Mg2CdHgZn2Te6 (C2)

This crystal was derived from MgHgZnS3 (Imm2; itself made from ZnS by substitution) by replacing S by Te, then replacing 50% of the Hg by Cd in an ordered pattern.

Structure relaxed by PBEsol in the program VASP. Also run on that structure: the hybrid HSE06 (VASP). Relaxed separately: the machine-learned potential PET-OMat-S.

Computing times, on virtual CPUs of a shared Intel Xeon server
Method | k-points | One run
PBEsol (VASP) | 4×4×4 | 2.7 min on 2 CPUs
r2SCAN (VASP) | 4×4×4 | 2.1 min on 12 CPUs
MVS (VASP) | 4×4×4 | 11 min on 2 CPUs
HSE06 (VASP) | 2×2×2 | 2.1 min on 6 CPUs
RS-DDH (VASP) | 2×2×2 | 2.4 min on 6 CPUs
PET-OMat-S | n/a | under 1 s on 1 CPU
One run is the wall time to compute the 12-atom cell from scratch, at fixed geometry with those k-points, plus any analysis of its bands, orbitals and charges, which differs between methods. One run of RS-DDH (VASP) leaves out the run for its permittivity.

Spin-orbit coupling is left out of the properties listed below, though the crystal holds Hg and Te.

The crystal is monoclinic (C2). Its primitive cell in fractional coordinates:
a, b, c = 6.319, 6.32, 10.073 Å; α, β, γ = 71.72°, 89.94°, 89.81°
Mg 0.5 0.8371 0.3259
Mg 0 0.3371 0.3257
Te 0.7504 0.0014 0.4964
Te 0.2496 0.5021 0.4964
Te 0.75 0.6742 0.1519
Te 0.25 0.1739 0.1519
Te 0.7512 0.326 0.8505
Te 0.2488 0.8235 0.8505
Zn 0 0.9995 0.001
Zn 0.5 0.4994 0.0011
Cd 0 0.6635 0.6731
Hg 0.5 0.1622 0.6755

Mg has 4 Te at 2.77 to 2.78 Å; Zn has 4 Te at 2.66 Å; Cd has 4 Te at 2.80 Å.

At 0 K, PBEsol finds no imaginary vibration at the zone centre.

Property | Method and value
Band gap (eV) | PBEsol gives 0.94, HSE06 gives 1.89
Formation energy (eV/atom) | PBEsol gives −0.478, PET-OMat-S gives −0.543
Volume per atom (Å³) | PBEsol gives 31.83, PET-OMat-S gives 33.47
Bulk modulus (GPa) | PBEsol gives 42, PET-OMat-S gives 37
Harmonic-mean electron mass (m_e) | PBEsol gives 0.087
Harmonic-mean hole mass (m_e) | PBEsol gives 0.22

In PBEsol the gap is direct in this ordered cell; the valence edge is mainly Te p. MVS in the program VASP disagrees on the band gap, giving 2.58 eV.